Crystal record: Ca3ScAu4 (P4/mmm)

The starting structure is a calculated one from the Alexandria database (agm005992432).

Structure relaxed by r2SCAN in the program VASP. Also run on that structure: the hybrid HSE06 (VASP). Relaxed separately: PBEsol (VASP) and the machine-learned potential PET-MAD-S 1.6.

Computing times, on virtual CPUs of a shared Intel Xeon server
Method | k-points | One run
r2SCAN (VASP) | 11×11×3 | not given
r2SCAN (GPAW) | 11×11×3 | 2.8 min on 8 CPUs
PBEsol (VASP) | 11×11×3 | not given
r2SCAN-L (VASP) | 11×11×3 | not given
HSE06 (VASP) | 10×10×2 | not given
PET-MAD-S 1.6 | n/a | under 1 s on 1 CPU
One run is the wall time to compute the 8-atom cell from scratch, at fixed geometry with those k-points, plus any analysis of its bands, orbitals and charges, which differs between methods. HSE06 (VASP) takes its exact exchange from every second k-point along each axis.

HSE06 tends to make a metal's bands too wide and its moments too large, so a GGA is often nearer to measurement. The density of states is a broadened average over interpolated bands, and can be 20% or more from the value at the Fermi level itself.

The crystal is tetragonal (P4/mmm). Its primitive cell in POSCAR format:
Ca3ScAu4
1.0
-3.5258 0 0
0 -3.5258 0
0 0 14.4228
Ca Sc Au
3 1 4
Direct
0 0 0
0 0 0.2567
0 0 0.7433
0 0 0.5
0.5 0.5 0.1279
0.5 0.5 0.8721
0.5 0.5 0.3959
0.5 0.5 0.6041

Method | Formation energy (eV/atom) | Volume per atom (Å³) | Bulk modulus (GPa) | Density of states at E_F (states/eV per atom)
r2SCAN | −0.829 | 22.41 | n/a | 0.67
HSE06 | n/a | n/a | n/a | 0.45
PBEsol | −0.761 | 21.74 | n/a | 0.70
PET-MAD-S 1.6 | −0.821 | 22.50 | 59 | n/a

It has no band gap in r2SCAN. It has none in HSE06 either.

At 0 K, PET-MAD-S 1.6 finds no imaginary vibration in a supercell of 32 atoms.